Relaxed structures: TiBi2FeO6

In TiBi2FeO6, every Fe atom was replaced by Al, Sc or Ru. Each began in the structure of TiBi2FeO6, and the atoms and the lattice relaxed within its symmetry.

TiBi2FeO6 (R3), spin-polarized, relaxed in optPBE-vdW (VASP):
{"group": "R3", "cell": {"a": 5.716, "c": 13.879}, "sites": [["Bi", "3a", 0, 0, 0.0066], ["Bi", "3a", 0, 0, 0.5034], ["Fe", "3a", 0, 0, 0.2726], ["O", "9b", 0.0328, 0.4294, 0.5509], ["O", "9b", 0.0929, 0.7571, 0.3847], ["Ti", "3a", 0, 0, 0.7812]]}

TiBi2FeO6 (R3), spin-polarized, relaxed in r2SCAN (our DFT code):
{"group": "R3", "cell": {"a": 5.662, "c": 13.762}, "sites": [["Bi", "3a", 0, 0, 0.0037], ["Bi", "3a", 0, 0, 0.5015], ["Fe", "3a", 0, 0, 0.2741], ["O", "9b", 0.0002, 0.5681, 0.052], ["O", "9b", 0.0347, 0.4345, 0.5513], ["Ti", "3a", 0, 0, 0.7812]]}

TiBi2AlO6 (R3), relaxed in optPBE-vdW (VASP):
{"group": "R3", "cell": {"a": 5.595, "c": 13.437}, "sites": [["Al", "3a", 0, 0, 0.2862], ["Bi", "3a", 0, 0, 0.0071], ["Bi", "3a", 0, 0, 0.5245], ["O", "9b", 0.003, 0.445, 0.5482], ["O", "9b", 0.0211, 0.5657, 0.0453], ["Ti", "3a", 0, 0, 0.7722]]}

TiBi2AlO6 (R3), relaxed in HSE06 (our DFT code):
{"group": "R3", "cell": {"a": 5.536, "c": 13.379}, "sites": [["Al", "3a", 0, 0, 0.2869], ["Bi", "3a", 0, 0, 0.5202], ["Bi", "3a", 0, 0, 0.9998], ["O", "9b", 0.0054, 0.4572, 0.5503], ["O", "9b", 0.0227, 0.5535, 0.0477], ["Ti", "3a", 0, 0, 0.7695]]}

TiBi2ScO6 (R3), unstable to distortion according to a learned potential, relaxed in optPBE-vdW (VASP):
{"group": "R3", "cell": {"a": 5.814, "c": 13.605}, "sites": [["Bi", "3a", 0, 0, 0.0046], ["Bi", "3a", 0, 0, 0.5298], ["O", "9b", 0.026, 0.4309, 0.5463], ["O", "9b", 0.0866, 0.7528, 0.3793], ["Sc", "3a", 0, 0, 0.2874], ["Ti", "3a", 0, 0, 0.7718]]}

TiBi2ScO6 (R3), unstable to distortion according to a learned potential, relaxed in r2SCAN (our DFT code):
{"group": "R3", "cell": {"a": 5.764, "c": 13.452}, "sites": [["Bi", "3a", 0, 0, 0.0027], ["Bi", "3a", 0, 0, 0.5295], ["O", "9b", 0.0006, 0.5789, 0.0462], ["O", "9b", 0.0286, 0.4322, 0.5472], ["Sc", "3a", 0, 0, 0.2877], ["Ti", "3a", 0, 0, 0.7706]]}

TiBi2ScO6 (R3), unstable to distortion according to a learned potential, relaxed in HSE06 (our DFT code):
{"group": "R3", "cell": {"a": 5.751, "c": 13.482}, "sites": [["Bi", "3a", 0, 0, 0.0002], ["Bi", "3a", 0, 0, 0.5298], ["O", "9b", 0.0292, 0.4342, 0.5477], ["O", "9b", 0.0916, 0.7577, 0.3798], ["Sc", "3a", 0, 0, 0.2885], ["Ti", "3a", 0, 0, 0.7695]]}

TiBi2RuO6 (R3), relaxed in optPBE-vdW (VASP):
{"group": "R3", "cell": {"a": 5.792, "c": 12.93}, "sites": [["Bi", "3a", 0, 0, 0.0207], ["Bi", "3a", 0, 0, 0.5301], ["O", "9b", 0.029, 0.4234, 0.5472], ["O", "9b", 0.0919, 0.7368, 0.369], ["Ru", "3a", 0, 0, 0.2906], ["Ti", "3a", 0, 0, 0.7806]]}

TiBi2RuO6 (R3), relaxed in r2SCAN (our DFT code):
{"group": "R3", "cell": {"a": 5.735, "c": 12.817}, "sites": [["Bi", "3a", 0, 0, 0.0275], ["Bi", "3a", 0, 0, 0.5509], ["O", "9b", 0.0304, 0.4292, 0.5443], ["O", "9b", 0.095, 0.7291, 0.3614], ["Ru", "3a", 0, 0, 0.2863], ["Ti", "3a", 0, 0, 0.7888]]}

TiBi2RuO6 (R3), relaxed in HSE06 (our DFT code):
{"group": "R3", "cell": {"a": 5.715, "c": 12.902}, "sites": [["Bi", "3a", 0, 0, 0.0216], ["Bi", "3a", 0, 0, 0.5542], ["O", "9b", 0.035, 0.4327, 0.5453], ["O", "9b", 0.0986, 0.7293, 0.3614], ["Ru", "3a", 0, 0, 0.2868], ["Ti", "3a", 0, 0, 0.7879]]}

TiBi2ScO6 (R3), held on the lattice of TiBi2FeO6, relaxed in PBEsol (our DFT code):
{"group": "R3", "cell": {"a": 5.613, "c": 13.557}, "sites": [["Bi", "3a", 0, 0, 0.0083], ["Bi", "3a", 0, 0, 0.5253], ["O", "9b", 0.0053, 0.5794, 0.0474], ["O", "9b", 0.0255, 0.4358, 0.5449], ["Sc", "3a", 0, 0, 0.2849], ["Ti", "3a", 0, 0, 0.7752]]}

TiBi2ScO6 (R3), held on the lattice of TiBi2FeO6, relaxed in optPBE-vdW (VASP):
{"group": "R3", "cell": {"a": 5.715, "c": 13.878}, "sites": [["Bi", "3a", 0, 0, 0.005], ["Bi", "3a", 0, 0, 0.5251], ["O", "9b", 0.0034, 0.579, 0.0478], ["O", "9b", 0.0243, 0.4347, 0.5457], ["Sc", "3a", 0, 0, 0.2859], ["Ti", "3a", 0, 0, 0.7741]]}

TiBi2ScO6 (R3), held on the lattice of TiBi2FeO6, relaxed in r2SCAN (our DFT code):
{"group": "R3", "cell": {"a": 5.662, "c": 13.759}, "sites": [["Bi", "3a", 0, 0, 0.0019], ["Bi", "3a", 0, 0, 0.524], ["O", "9b", 0.006, 0.5781, 0.0488], ["O", "9b", 0.0262, 0.4372, 0.5466], ["Sc", "3a", 0, 0, 0.2859], ["Ti", "3a", 0, 0, 0.7725]]}

TiBi2ScO6 (R3), held on the lattice of TiBi2FeO6, relaxed in HSE06 (our DFT code):
{"group": "R3", "cell": {"a": 5.658, "c": 13.993}, "sites": [["Bi", "3a", 0, 0, 0.5225], ["Bi", "3a", 0, 0, 0.9963], ["O", "9b", 0.0043, 0.5686, 0.05], ["O", "9b", 0.0259, 0.4429, 0.5479], ["Sc", "3a", 0, 0, 0.2871], ["Ti", "3a", 0, 0, 0.771]]}
